Relaxed structures: SnSiGe2

The amount of Sb in SnSiGe2 was varied, by putting it in place of one Sn atom in cells of 32 and 16 atoms. In each cell the atoms and the lattice relaxed.

Sb substituting for Sn in SnSiGe2 (P-4m2), 12.5% Sb, relaxed in LDA (GPAW):
{"group": "I-42m", "cell": {"a": 11.563, "c": 11.586}, "sites": [["Ge", "8i", 0.1253, 0.1253, 0.3635], ["Ge", "8i", 0.1272, 0.1272, 0.8612], ["Ge", "16j", 0.1242, 0.3746, 0.6374], ["Sb", "2a", 0, 0, 0], ["Si", "16j", 0.002, 0.2503, 0.2503], ["Sn", "2b", 0, 0, 0.5], ["Sn", "4c", 0, 0.5, 0], ["Sn", "8i", 0.2495, 0.2495, 0.5018]]}

Sb substituting for Sn in SnSiGe2 (P-4m2), 25% Sb, relaxed in LDA (GPAW):
{"group": "I-4m2", "cell": {"a": 8.157, "c": 11.674}, "sites": [["Ge", "8i", 0, 0.2487, 0.3634], ["Ge", "8i", 0, 0.2553, 0.8601], ["Sb", "2a", 0, 0, 0], ["Si", "8h", 0.2475, 0.2525, 0.25], ["Sn", "2b", 0, 0, 0.5], ["Sn", "4f", 0, 0.5, 0.0021]]}
